Relaxed structures: VMo2S4

In VMo2S4, every V atom was replaced by Nb or Ta. Each began in the structure of VMo2S4, and the atoms and the lattice relaxed within its symmetry.

VMo2S4 (C2/m), spin-polarized, relaxed in r2SCAN (VASP):
{"group": "C2/m", "cell": {"a": 12.938, "b": 3.26, "c": 5.989, "beta": 114.02}, "sites": [["Mo", "4i", 0.2424, 0.5, 0.6846], ["S", "4i", 0.108, 0, 0.4461], ["S", "4i", 0.1385, 0.5, 0.9773], ["V", "2a", 0, 0, 0]]}

VMo2S4 (C2/m), spin-polarized, relaxed in MS-PBEl (VASP):
{"group": "C2/m", "cell": {"a": 13.018, "b": 3.25, "c": 6.006, "beta": 114.03}, "sites": [["Mo", "4i", 0.2431, 0.5, 0.6848], ["S", "4i", 0.1087, 0, 0.4467], ["S", "4i", 0.1396, 0.5, 0.9779], ["V", "2a", 0, 0, 0]]}

NbMo2S4 (C2/m), unstable to distortion according to a learned potential, relaxed in r2SCAN (VASP):
{"group": "C2/m", "cell": {"a": 13.393, "b": 3.166, "c": 6.021, "beta": 113.25}, "sites": [["Mo", "4i", 0.2421, 0.5, 0.6866], ["Nb", "2a", 0, 0, 0], ["S", "4i", 0.1124, 0, 0.4456], ["S", "4i", 0.1403, 0.5, 0.9725]]}

NbMo2S4 (C2/m), unstable to distortion according to a learned potential, relaxed in PBEsol (Quantum ESPRESSO):
{"group": "C2/m", "cell": {"a": 13.195, "b": 3.115, "c": 5.967, "beta": 113.24}, "sites": [["Mo", "4i", 0.2428, 0.5, 0.6887], ["Nb", "2a", 0, 0, 0], ["S", "4i", 0.1101, 0, 0.4461], ["S", "4i", 0.1415, 0.5, 0.9712]]}

NbMo2S4 (C2/m), unstable to distortion according to a learned potential, relaxed in MS-PBEl (VASP):
{"group": "C2/m", "cell": {"a": 13.414, "b": 3.148, "c": 6.038, "beta": 113.39}, "sites": [["Mo", "4i", 0.2427, 0.5, 0.6868], ["Nb", "2a", 0, 0, 0], ["S", "4i", 0.1123, 0, 0.4449], ["S", "4i", 0.141, 0.5, 0.9725]]}

TaMo2S4 (C2/m), relaxed in r2SCAN (VASP):
{"group": "C2/m", "cell": {"a": 13.372, "b": 3.156, "c": 6.022, "beta": 113.35}, "sites": [["Mo", "4i", 0.2411, 0.5, 0.6854], ["S", "4i", 0.1113, 0, 0.4422], ["S", "4i", 0.1386, 0.5, 0.9699], ["Ta", "2a", 0, 0, 0]]}

TaMo2S4 (C2/m), relaxed in PBEsol (Quantum ESPRESSO):
{"group": "C2/m", "cell": {"a": 13.195, "b": 3.107, "c": 5.963, "beta": 113.29}, "sites": [["Mo", "4i", 0.2421, 0.5, 0.6878], ["S", "4i", 0.1094, 0, 0.4439], ["S", "4i", 0.1401, 0.5, 0.9691], ["Ta", "2a", 0, 0, 0]]}

TaMo2S4 (C2/m), relaxed in MS-PBEl (VASP):
{"group": "C2/m", "cell": {"a": 13.379, "b": 3.137, "c": 6.04, "beta": 113.56}, "sites": [["Mo", "4i", 0.2418, 0.5, 0.6856], ["S", "4i", 0.111, 0, 0.4415], ["S", "4i", 0.1392, 0.5, 0.9695], ["Ta", "2a", 0, 0, 0]]}

TaMo2S4 (C2/m), held on the lattice of VMo2S4, relaxed in r2SCAN (VASP):
{"group": "C2/m", "cell": {"a": 12.938, "b": 3.26, "c": 5.989, "beta": 114.02}, "sites": [["Mo", "4i", 0.2405, 0.5, 0.6845], ["S", "4i", 0.1092, 0, 0.4463], ["S", "4i", 0.1379, 0.5, 0.9694], ["Ta", "2a", 0, 0, 0]]}

TaMo2S4 (C2/m), held on the lattice of VMo2S4, relaxed in PBEsol (Quantum ESPRESSO):
{"group": "C2/m", "cell": {"a": 12.533, "b": 3.145, "c": 5.952, "beta": 114.27}, "sites": [["Mo", "4i", 0.2422, 0.5, 0.6869], ["S", "4i", 0.1025, 0, 0.4466], ["S", "4i", 0.1409, 0.5, 0.9665], ["Ta", "2a", 0, 0, 0]]}

TaMo2S4 (C2/m), held on the lattice of VMo2S4, relaxed in MS-PBEl (VASP):
{"group": "C2/m", "cell": {"a": 13.017, "b": 3.25, "c": 6.007, "beta": 114.05}, "sites": [["Mo", "4i", 0.2413, 0.5, 0.6848], ["S", "4i", 0.1094, 0, 0.4461], ["S", "4i", 0.1384, 0.5, 0.9694], ["Ta", "2a", 0, 0, 0]]}
